Relaxed structures: Nb2AsP

Biaxial strain was applied to Nb2AsP in the (001) plane. Positive strain is tensile. Indices refer to the conventional cell of the ordered crystal (Imm2). On the tetragonal axes of the simpler crystal in which P and As aren't told apart, (001) is of the type {001}. The atoms and the rest of the lattice relaxed, so that the only stress is the imposed one.

Nb2AsP (Imm2), -0.75% biaxial strain in the (001) plane, relaxed in LDA (GPAW):
{"group": "Imm2", "cell": {"a": 3.31, "b": 3.352, "c": 11.465}, "sites": [["As", "2a", 0, 0, 0.0832], ["Nb", "2a", 0, 0, 0.4957], ["Nb", "2b", 0, 0.5, 0.2544], ["P", "2b", 0, 0.5, 0.8327]]}

Nb2AsP (Imm2), -1.5% biaxial strain in the (001) plane, relaxed in LDA (GPAW):
{"group": "Imm2", "cell": {"a": 3.285, "b": 3.327, "c": 11.557}, "sites": [["As", "2b", 0, 0.5, 0.0837], ["Nb", "2a", 0, 0, 0.254], ["Nb", "2b", 0, 0.5, 0.4953], ["P", "2a", 0, 0, 0.833]]}

Nb2AsP (Imm2), -2.25% biaxial strain in the (001) plane, relaxed in LDA (GPAW):
{"group": "Imm2", "cell": {"a": 3.26, "b": 3.301, "c": 11.655}, "sites": [["As", "2b", 0, 0.5, 0.0842], ["Nb", "2a", 0, 0, 0.2536], ["Nb", "2b", 0, 0.5, 0.4948], ["P", "2a", 0, 0, 0.8334]]}

Nb2AsP (Imm2), -2.25% biaxial strain in the (001) plane, other dimensions held, relaxed in LDA (GPAW):
{"group": "Imm2", "cell": {"a": 3.26, "b": 3.301, "c": 11.379}, "sites": [["As", "2a", 0, 0, 0.0836], ["Nb", "2a", 0, 0, 0.4955], ["Nb", "2b", 0, 0.5, 0.2542], ["P", "2b", 0, 0.5, 0.8327]]}
